Relaxed structures: LaYNi4Ga2

One point defect at a time was put into LaYNi4Ga2: La-on-Ni antisite (next to 3 Ga, 1 La, 3 Ni and 3 Y); Ga interstitial. The perfect cell has 32 atoms. Its lattice was held, and the atoms relaxed.

A neutral La-on-Ni antisite (next to 3 Ga, 1 La, 3 Ni and 3 Y) in LaYNi4Ga2 (P-6m2), 32-atom cell, relaxed in r2SCAN:
{"group": "P3m1", "cell": {"a": 8.272, "c": 9.338}, "sites": [["Ga", "1c", "2/3", "1/3", 0.2623], ["Ga", "1c", "2/3", "1/3", 0.7553], ["Ga", "3d", 0.1575, 0.3149, 0.2324], ["Ga", "3d", 0.1687, 0.3375, 0.7287], ["La", "1b", "1/3", "2/3", 0.3815], ["La", "1b", "1/3", "2/3", 0.9897], ["La", "3d", 0.3361, 0.1681, 0.9977], ["Ni", "1a", 0, 0, 0.1853], ["Ni", "1a", 0, 0, 0.7747], ["Ni", "1b", "1/3", "2/3", 0.6733], ["Ni", "3d", 0.0023, 0.5012, 0.2181], ["Ni", "3d", 0.0056, 0.5028, 0.7979], ["Ni", "3d", 0.3305, 0.1653, 0.6984], ["Ni", "3d", 0.3355, 0.1678, 0.3064], ["Y", "1a", 0, 0, 0.4879], ["Y", "3d", 0.5267, 0.0534, 0.5172]]}

A neutral La-on-Ni antisite (next to 3 Ga, 1 La, 3 Ni and 3 Y) in LaYNi4Ga2 (P-6m2), 32-atom cell, relaxed in PBEsol:
{"group": "P3m1", "cell": {"a": 8.241, "c": 9.124}, "sites": [["Ga", "1c", "2/3", "1/3", 0.2558], ["Ga", "1c", "2/3", "1/3", 0.7558], ["Ga", "3d", 0.1581, 0.3163, 0.2356], ["Ga", "3d", 0.1681, 0.3363, 0.7282], ["La", "1b", "1/3", "2/3", 0.3871], ["La", "1b", "1/3", "2/3", 0.993], ["La", "3d", 0.3346, 0.1673, 0.9979], ["Ni", "1a", 0, 0, 0.1855], ["Ni", "1a", 0, 0, 0.784], ["Ni", "1b", "1/3", "2/3", 0.6778], ["Ni", "3d", 0.003, 0.5015, 0.2107], ["Ni", "3d", 0.0056, 0.5028, 0.8004], ["Ni", "3d", 0.3311, 0.1656, 0.6962], ["Ni", "3d", 0.3358, 0.1679, 0.3077], ["Y", "1a", 0, 0, 0.4901], ["Y", "3d", 0.5267, 0.0534, 0.5136]]}

A neutral Ga interstitial in LaYNi4Ga2 (P-6m2), 32-atom cell, relaxed in r2SCAN:
33
Lattice="8.2725 0 0 -4.1362 7.1642 0 0 0 9.3384" pbc="T T T"
Ni 0.055 2.351 1.819
Ga 2.103 1.168 1.918
Ni 4.218 2.307 1.948
Ni -1.962 5.932 1.948
Ni 2.123 5.933 1.944
Ga 6.319 1.133 2.307
Ga 0.106 4.699 2.307
Ga 4.183 4.744 2.331
Ni -1.999 3.537 2.704
Ni 2.146 3.474 2.883
Ni -4.009 7.143 2.883
Ga -0.004 7.161 3.195
Ni 2.229 1.096 4.29
Y -0.076 2.426 4.588
Y 2.28 5.842 4.626
Y 4.376 2.596 4.678
Y -2.132 5.65 4.678
Ni 0.028 7.143 5.915
Ni 2.134 3.507 6.307
Ni -4.043 7.137 6.307
Ni -1.984 3.528 6.557
Ga 2.167 1.132 6.767
Ga 6.242 1.099 6.776
Ga 0.097 4.783 6.776
Ga 4.175 4.749 6.929
Ni 0.067 2.344 7.275
Ni 4.215 2.326 7.344
Ni -1.979 5.925 7.344
Ni 2.115 5.938 7.304
La 2.12 3.553 9.222
La -4.09 7.126 9.222
La 0.069 7.119 9.163
La -1.999 3.537 9.295

A neutral Ga interstitial in LaYNi4Ga2 (P-6m2), 32-atom cell, relaxed in PBEsol:
33
Lattice="8.2412 0 0 -4.1206 7.1371 0 0 0 9.1241" pbc="T T T"
Ni 0.051 2.345 1.731
Ni 4.204 2.299 1.837
Ni -1.954 5.907 1.837
Ni 2.127 5.904 1.834
Ga 2.088 1.168 1.908
Ga 6.294 1.117 2.261
Ga 0.114 4.688 2.261
Ga 4.165 4.727 2.253
Ni -1.993 3.524 2.614
Ni 2.139 3.453 2.868
Ni -3.986 7.119 2.868
Ga 4.091 0.012 3.16
Ni 2.166 1.123 4.297
Y -0.115 2.44 4.471
Y 4.372 2.588 4.549
Y -2.12 5.617 4.549
Y 2.264 5.825 4.501
Ni 0.023 7.119 5.794
Ni 2.129 3.471 6.087
Ni -4.007 7.118 6.087
Ni -1.977 3.515 6.394
Ga 6.226 1.09 6.607
Ga 0.105 4.761 6.607
Ga 2.164 1.125 6.718
Ga 4.156 4.732 6.757
Ni 2.112 5.912 7.149
Ni 0.071 2.333 7.155
Ni 4.206 2.316 7.212
Ni -1.967 5.897 7.212
La 2.116 3.54 9.01
La -4.072 7.095 9.01
La 0.088 7.081 8.997
La -1.982 3.518 9.062
